Crystal record: CaCu2O3 (Cmmm)

The starting structure is a calculated one from the Open Quantum Materials Database.

Our DFT code relaxed the cell in r2SCAN, with our DFT code's soft PAW datasets, plane waves to 500 eV, Gaussian smearing of 0.1 eV. A copy was also relaxed with the hybrid HSE06 (our DFT code), PBEsol (our DFT code) and the machine-learned potential MACE-MPA-0.

Computing times, on virtual CPUs of a shared AMD EPYC server
Method | k-points | One run
r2SCAN (our DFT code) | 11×11×12 | 88 s on 1 CPU
r2SCAN (VASP) | 11×11×12 | not given
PBEsol (our DFT code) | 11×11×12 | 46 s on 1 CPU
r2SCAN+rVV10 (our DFT code) | 11×11×12 | 55 s on 1 CPU
HSE06 (our DFT code) | 9×9×10 | 1.8 min on 6 CPUs
HSE06 (VASP) | 6×6×7 | not given
MACE-MPA-0 | n/a | under 1 s on 1 CPU
PBEsol+DMFT (w2dynamics) | 10×10×10 | not given
One run is the wall time to compute the 6-atom cell from scratch, at fixed geometry with those k-points, plus any analysis of its bands, orbitals and charges, which differs between methods. DMFT's k-points and times are for primitive cells, which can have fewer atoms, and one run covers its bands and all the iterations of its loop.

HSE06 tends to make a metal's bands too wide and its moments too large, so a GGA is often nearer to measurement. The density of states is a broadened average over interpolated bands, and can be 20% or more from the value at the Fermi level itself.

The crystal is orthorhombic (Cmmm). Its primitive cell in JSON:
{"lattice_angstrom": [[1.9393, -5.6729, 0.0], [1.9393, 5.6729, 0.0], [0.0, 0.0, 3.2272]], "species": ["O", "O", "O", "Ca", "Cu", "Cu"], "fractional": [[0.5, 0.5, 0.5], [0.8341, 0.1659, 0.5], [0.1659, 0.8341, 0.5], [0.0, 0.0, 0.0], [0.6659, 0.3341, 0.5], [0.3341, 0.6659, 0.5]]}

Property | r2SCAN | HSE06 | PBEsol | MACE-MPA-0
Formation energy (eV/atom) | −1.527 | −1.266 | −1.390 | n/a
Volume per atom (Å³) | 11.83 | 11.99 | 11.71 | 12.21
Bulk modulus (GPa) | n/a | n/a | 117 | 102
Density of states at E_F (states/eV per atom) | 0.32 | 0.24 | 0.33 | n/a
Shear modulus (GPa) | n/a | n/a | 49 | 46
Debye temperature from elasticity (K) | n/a | n/a | 455 | 442

It has no band gap in r2SCAN, and the states at the Fermi level are mainly Cu d and O p. It has none in HSE06 either. Dynamical mean-field theory (PBEsol+DMFT in w2dynamics; U = 9.4 eV and J = 0.98 eV on Cu d; a static U of 8 eV on O p) describes the paramagnet at 600 K. Such results depend on U and J, and a gap is typically 0.6 eV off. The paramagnet is an insulator, whose states are 44% Cu d just below the gap and 77% just above. It has a gap of about 1.2 eV and unscreened d moments of up to 0.8 μB.

A sample of this composition has been made, with a cell that fits Pmmn (Kiryukhin et al., 2001).

At 0 K, PBEsol finds no imaginary vibration at the zone centre.